Relaxed structures: TiPdAlAs

The amount of Zn in TiPdAlAs was varied, by putting it in place of one Pd atom in cells of 32 and 16 atoms. In each cell the atoms and the lattice relaxed.

Zn substituting for Pd in TiPdAlAs (Pmn21), 12.5% Zn, relaxed in PBE (VASP):
32
Lattice="0 5.8767 6.659 0 -5.7611 6.5557 7.1398 -5.8189 -0.0516" pbc="T T T"
Ti 1.785 -1.44 1.178
Pd 5.447 -4.272 2.02
As 7.118 -6.322 2.773
As 3.592 -0.503 2.825
Al 5.324 -2.357 3.721
Al 1.785 -2.283 3.826
Ti 3.54 -4.397 4.404
Ti 0.016 1.477 4.498
Pd 7.079 -7.265 5.303
Pd 3.728 -7.3 5.374
Pd 6.982 -1.481 5.426
Pd 3.631 -1.446 5.355
As 1.785 -5.311 6.047
As 5.354 -5.221 6.099
As 1.785 0.579 6.174
As 5.356 0.598 6.15
Al 0.073 -3.403 6.937
Al 3.497 -3.403 6.937
Al 7.131 -3.437 7.063
Al 3.579 2.382 7.114
Ti 5.382 -7.22 7.717
Ti 1.785 -1.374 7.822
Ti 5.328 -1.401 7.769
Pd 5.263 -4.214 8.627
Zn 1.785 -4.09 8.838
Pd 1.785 1.655 8.756
As 7.123 -6.291 9.394
As 3.587 -0.472 9.445
Al 5.386 -2.299 10.329
Al 1.785 -2.115 10.62
Ti 3.554 -4.284 11.054
Ti 0.03 1.479 11.063

Zn substituting for Pd in TiPdAlAs (Pmn21), 25% Zn, relaxed in PBE (VASP):
16
Lattice="-3.5633 5.8213 0.1059 -3.5633 -5.8213 -0.1059 3.5633 0.1191 6.6325" pbc="T T T"
Al -3.497 -3.483 0.314
Al -3.629 2.338 0.42
Ti -5.345 -1.451 1.119
Ti -1.782 -1.471 1.247
Pd -1.782 1.596 2.067
Zn -1.782 -4.145 2.204
As -3.573 -0.488 2.831
As 0.009 -0.488 2.831
Al -1.782 3.501 3.784
Al -1.782 -2.156 4.063
Ti -3.581 1.483 4.49
Ti 0.018 1.483 4.49
Pd 0.18 -1.394 5.394
Pd -0.18 4.427 5.5
As -1.782 0.556 6.09
As 1.782 0.645 6.214
